Relaxed structures: MgZnO2

One point defect at a time was put into MgZnO2: O vacancy (site 5 of 6); Mg vacancy (site 1 of 3). The perfect cell has 36 atoms. Its lattice was held, and the atoms relaxed.

A neutral O vacancy (site 5 of 6) in MgZnO2 (P3m1), 36-atom cell, relaxed in PBEsol (VASP):
{"group": "P31m", "cell": {"a": 5.652, "c": 15.438}, "sites": [["Mg", "1a", 0, 0, 0.1646], ["Mg", "2b", "1/3", "2/3", 0.161], ["Mg", "3c", 0, 0.6652, 0.3305], ["Mg", "3c", 0, 0.6667, 0.9945], ["O", "1a", 0, 0, 0.2923], ["O", "1a", 0, 0, 0.6271], ["O", "2b", "1/3", "2/3", 0.2897], ["O", "2b", "1/3", "2/3", 0.6306], ["O", "2b", "1/3", "2/3", 0.9626], ["O", "3c", 0, 0.665, 0.4593], ["O", "3c", 0, 0.6704, 0.1228], ["O", "3c", 0, 0.6745, 0.7988], ["Zn", "1a", 0, 0, 0.4987], ["Zn", "1a", 0, 0, 0.8546], ["Zn", "2b", "1/3", "2/3", 0.5016], ["Zn", "2b", "1/3", "2/3", 0.8323], ["Zn", "3c", 0, 0.671, 0.6696]]}

A neutral Mg vacancy (site 1 of 3) in MgZnO2 (P3m1), 36-atom cell, spin-polarized, relaxed in PBEsol (VASP):
{"group": "P31m", "cell": {"a": 5.652, "c": 15.438}, "sites": [["Mg", "2b", "1/3", "2/3", 0.1693], ["Mg", "3c", 0, 0.6605, 0.3341], ["Mg", "3c", 0, 0.6664, 0.997], ["O", "1a", 0, 0, 0.3298], ["O", "1a", 0, 0, 0.6192], ["O", "1a", 0, 0, 0.9603], ["O", "2b", "1/3", "2/3", 0.2965], ["O", "2b", "1/3", "2/3", 0.6307], ["O", "2b", "1/3", "2/3", 0.9565], ["O", "3c", 0, 0.6211, 0.1215], ["O", "3c", 0, 0.6547, 0.4643], ["O", "3c", 0, 0.6697, 0.7915], ["Zn", "1a", 0, 0, 0.4844], ["Zn", "1a", 0, 0, 0.8343], ["Zn", "2b", "1/3", "2/3", 0.5028], ["Zn", "2b", "1/3", "2/3", 0.8306], ["Zn", "3c", 0, 0.6739, 0.6637]]}
